Relaxed structures: RuFeIr3

The outermost plane of Ir on both faces of a (001) film of RuFeIr3 was replaced by Co, Pd or Pt. The film has 10 atoms in its cell. They relaxed, at the in-plane lattice that an earlier step gave it.

A (001) film of RuFeIr3, about 10 Å thick (on the ordered crystal's own axes), spin-polarized, relaxed in PBEsol:
10
Lattice="2.6936 0 0 -1.3468 4.8701 0 0 0 21.4457" pbc="T T F"
Ru 1.347 1.656 6.611
Ir 1.347 4.314 6.867
Ir 0 2.77 8.598
Ir 1.347 0.516 8.956
Fe 1.347 3.905 10.564
Fe 0 1.604 10.882
Ir 1.347 0.123 12.49
Ir 1.347 2.739 12.848
Ir 0 1.195 14.579
Ru 0 3.853 14.835

A (001) film of RuFeIr3, about 10 Å thick (on the ordered crystal's own axes), spin-polarized, relaxed in r2SCAN (doubtful):
10
Lattice="2.6936 0 0 -1.3468 4.8701 0 0 0 21.4457" pbc="T T F"
Ru 1.347 1.706 6.49
Ir 1.347 4.357 6.762
Ir 0 2.819 8.524
Ir 1.347 0.561 8.853
Fe 1.347 3.937 10.576
Fe 0 1.572 10.869
Ir 1.347 0.078 12.592
Ir 1.347 2.69 12.922
Ir 0 1.152 14.684
Ru 0 3.803 14.956

A (001) film of RuFeIr3, about 10 Å thick (on the ordered crystal's own axes), with Co for the outermost Ir, spin-polarized, relaxed in PBEsol:
10
Lattice="2.6936 0 0 -1.3468 4.8701 0 0 0 21.2243" pbc="T T F"
Ru 1.347 1.568 6.571
Co 1.347 4.336 6.925
Ir 0 2.783 8.468
Ir 1.347 0.509 8.889
Fe 1.347 3.859 10.44
Fe 0 1.65 10.785
Ir 1.347 0.13 12.336
Ir 1.347 2.726 12.756
Co 0 1.173 14.3
Ru 0 3.941 14.653

A (001) film of RuFeIr3, about 10 Å thick (on the ordered crystal's own axes), with Co for the outermost Ir, spin-polarized, relaxed in r2SCAN (doubtful):
10
Lattice="2.6936 0 0 -1.3468 4.8701 0 0 0 21.2243" pbc="T T F"
Ru 1.347 1.688 6.418
Co 1.347 4.376 6.764
Ir 0 2.85 8.363
Ir 1.347 0.591 8.773
Fe 1.347 3.86 10.425
Fe 0 1.648 10.8
Ir 1.347 0.047 12.452
Ir 1.347 2.659 12.861
Co 0 1.133 14.46
Ru 0 3.82 14.807

A (001) film of RuFeIr3, about 10 Å thick (on the ordered crystal's own axes), with Pd for the outermost Ir, spin-polarized, relaxed in PBEsol:
10
Lattice="2.6936 0 0 -1.3468 4.8701 0 0 0 21.2243" pbc="T T F"
Ru 1.347 1.69 6.535
Pd 1.347 4.309 6.648
Ir 0 2.777 8.502
Ir 1.347 0.537 8.885
Fe 1.347 3.885 10.456
Fe 0 1.624 10.769
Ir 1.347 0.102 12.339
Ir 1.347 2.731 12.723
Pd 0 1.199 14.576
Ru 0 3.819 14.689

A (001) film of RuFeIr3, about 10 Å thick (on the ordered crystal's own axes), with Pd for the outermost Ir, spin-polarized, relaxed in r2SCAN (doubtful):
10
Lattice="2.6936 0 0 -1.3468 4.8701 0 0 0 21.2243" pbc="T T F"
Ru 1.347 1.763 6.411
Pd 1.347 4.364 6.54
Ir 0 2.832 8.436
Ir 1.347 0.581 8.773
Fe 1.347 3.934 10.467
Fe 0 1.575 10.757
Ir 1.347 0.058 12.451
Ir 1.347 2.677 12.789
Pd 0 1.145 14.684
Ru 0 3.746 14.813

A (001) film of RuFeIr3, about 10 Å thick (on the ordered crystal's own axes), with Pt for the outermost Ir, spin-polarized, relaxed in PBEsol:
10
Lattice="2.6936 0 0 -1.3468 4.8701 0 0 0 21.2243" pbc="T T F"
Ru 1.347 1.667 6.516
Pt 1.347 4.297 6.651
Ir 0 2.771 8.491
Ir 1.347 0.533 8.894
Fe 1.347 3.874 10.463
Fe 0 1.635 10.762
Ir 1.347 0.106 12.33
Ir 1.347 2.738 12.734
Pt 0 1.211 14.574
Ru 0 3.842 14.708

A (001) film of RuFeIr3, about 10 Å thick (on the ordered crystal's own axes), with Pt for the outermost Ir, spin-polarized, relaxed in r2SCAN (doubtful):
10
Lattice="2.6936 0 0 -1.3468 4.8701 0 0 0 21.2243" pbc="T T F"
Ru 1.347 1.738 6.382
Pt 1.347 4.354 6.547
Ir 0 2.828 8.411
Ir 1.347 0.58 8.782
Fe 1.347 3.927 10.471
Fe 0 1.582 10.753
Ir 1.347 0.059 12.442
Ir 1.347 2.681 12.813
Pt 0 1.155 14.678
Ru 0 3.771 14.842
